Computed properties of In4Bi3Se (I-42m)

This crystal was modelled from In4Sb3Se (I-42m) by replacing Sb by Bi.

The geometry is from r2SCAN (500 eV cutoff) under symmetry constraints. Values from PBEsol and the machine-learned potential SevenNet-0 follow a separate relaxation.

Computing times, on virtual CPUs of a shared AMD EPYC server
Method | k-points | One run
r2SCAN | 8×8×8 | 3.1 min on 1 CPU
PBEsol | 8×8×8 | 2.1 min on 1 CPU
r2SCAN+SOC | 8×8×8 | 2.4 min on 4 CPUs
SevenNet-0 | n/a | under 1 s on 1 CPU
One run is the wall time to compute the 8-atom cell from scratch, at fixed geometry with those k-points, plus any analysis of its bands, orbitals and charges, which differs between methods.

The density of states is a broadened average over interpolated bands, and can be 20% or more from the value at the Fermi level itself.

{"space_group": "I-42m (No. 121)", "abc_angstrom": [6.726, 6.726, 13.276], "angles": [90, 90, 90], "sites": [["Se", "2b", 0, 0, 0.5], ["In", "8i", 0.26, 0.26, 0.1217], ["Bi", "2a", 0, 0, 0], ["Bi", "4d", 0, 0.5, 0.25]]}

At 0 K, r2SCAN finds no imaginary vibration at the zone centre.

Property | r2SCAN | PBEsol | SevenNet-0
Formation energy (eV/atom) | −0.153 | −0.018 | −0.117
Volume per atom (Å³) | 37.54 | 36.80 | 38.39
Bulk modulus (GPa) | n/a | 36 | 33
Density of states within 0.4 eV of E_F (states/eV per atom) | 0.26 | 0.27 | n/a
Shear modulus (GPa) | n/a | 10 | 8
Debye temperature from elasticity (K) | n/a | 122 | 112

It has no band gap in r2SCAN.